Relaxed structures: BaRhBiO6

The Rh and Bi atoms of BaRhBiO6 were arranged in different patterns on the sites that they share. All patterns used one cell of 18 atoms with 4 of these sites, and the atoms and the lattice relaxed.

BaRhBiO6 (P312), spin-polarized, relaxed in r2SCAN (VASP):
{"group": "P312", "cell": {"a": 5.435, "c": 5.722}, "sites": [["Ba", "1a", 0, 0, 0], ["Bi", "1d", "1/3", "2/3", 0.5], ["O", "6l", 0.396, 0.0241, 0.6994], ["Rh", "1f", "2/3", "1/3", 0.5]]}

BaRhBiO6 (P-31c), spin-polarized, relaxed in PBEsol (Quantum ESPRESSO):
{"group": "P-31c", "cell": {"a": 5.442, "c": 11.35}, "sites": [["Ba", "2b", 0, 0, 0], ["Bi", "2c", "1/3", "2/3", 0.25], ["O", "12i", 0.0292, 0.3912, 0.849], ["Rh", "2d", "1/3", "2/3", 0.75]]}

BaRhBiO6 (P-31m), relaxed in PBEsol (Quantum ESPRESSO):
{"group": "P-31m", "cell": {"a": 5.409, "c": 11.291}, "sites": [["Ba", "2e", 0, 0, 0.2349], ["Bi", "2d", "1/3", "2/3", 0.5], ["O", "6k", 0, 0.3692, 0.6082], ["O", "6k", 0, 0.4, 0.0932], ["Rh", "2c", "1/3", "2/3", 0]]}
